Computed properties of KTlPdCl3Br (Pm)

This crystal was modelled from Tl2PdCl3Br (Amm2) by replacing 50% of the Tl by K in an ordered pattern.

How was it computed?
HSE06: hybrid DFT (our DFT code), gave the structure
r2SCAN: meta-GGA DFT (our DFT code), relaxed for itself
r2SCAN+SOC: meta-GGA DFT (our DFT code), relaxed for itself

Computing times, on virtual CPUs of a shared AMD EPYC server
Method | k-points | One run
HSE06 (our DFT code) | 6×4×4 | 2.2 min on 2 CPUs
r2SCAN (our DFT code) | 6×4×4 | 1.7 min on 1 CPU
r2SCAN+SOC (our DFT code) | 6×4×4 | 4 min on 2 CPUs
LC-ωPBE+SOC (our DFT code) | 4×2×2 | 4.1 min on 4 CPUs
HSE06+BSE (VASP) | 7×4×4 | not given
One run is the wall time to compute the 7-atom cell from scratch, at fixed geometry with those k-points, plus any analysis of its bands, orbitals and charges, which differs between methods. Semilocal runs correct the energies, forces and stresses of LC-ωPBE+SOC (our DFT code) for a coarse k-mesh, and a single run's time leaves them out. The time of a method with +BSE in its name includes its semilocal bands and screening, but not the run whose gap it borrows.

The formation energy's elemental references include the Br2 molecule.

Where are the atoms?
Monoclinic, Pm (No. 6), with a = 7.226 Å, b = 4.275 Å, c = 7.370 Å, β = 92.4°
Cl 1b (0.982, 1/2, 0.978), 1b (0.975, 1/2, 0.535), 1b (0.527, 1/2, 0.964)
Br 1b (0.509, 1/2, 0.509)
Pd 1b (0.751, 1/2, 0.749)
K 1a (0.240, 0, 0.762)
Tl 1a (0.757, 0, 0.245)

K has 2 Br at 3.48 and 6 Cl at 3.28 to 3.29 Å; Tl has 2 Br at 3.45 and 6 Cl at 3.37 Å; Pd has 1 Br at 2.43 and 3 Cl at 2.31 to 2.32 Å.

What does the calculation predict?
Property | Method and value
Band gap (eV) | HSE06 gives 2.77, r2SCAN gives 1.52, r2SCAN+SOC gives 1.43
Formation energy (eV/atom) | HSE06 gives −1.225, r2SCAN gives −1.275, r2SCAN+SOC gives −1.249
Volume per atom (Å³) | HSE06 gives 32.49, r2SCAN gives 31.13, r2SCAN+SOC gives 31.05
Harmonic-mean electron mass (m_e) | r2SCAN gives 0.953, r2SCAN+SOC gives 0.960
Harmonic-mean hole mass (m_e) | r2SCAN+SOC gives 1.70

In HSE06 the gap is indirect. LC-ωPBE typically makes a semiconductor's gap 4.5 eV too wide. The hybrid LC-ωPBE+SOC in our DFT code disagrees on the band gap, giving 7.81 eV. Excitons were added by the Bethe-Salpeter equation (HSE06+BSE, in VASP), on r2SCAN bands moved rigidly to the gap of HSE06. In tests, such excitons' binding energies lay 10 to 90% above those of published calculations. The ions are held still. In a polar crystal their screening weakens the real binding, at times severalfold if it is well under 1 eV. In HSE06+BSE, the lowest direct exciton's binding energy is 2.51 eV. The binding energy counts from the smallest direct gap, and that exciton is dark or weak.

What is known of its stability?
At 0 K, HSE06 finds no imaginary vibration at the zone centre.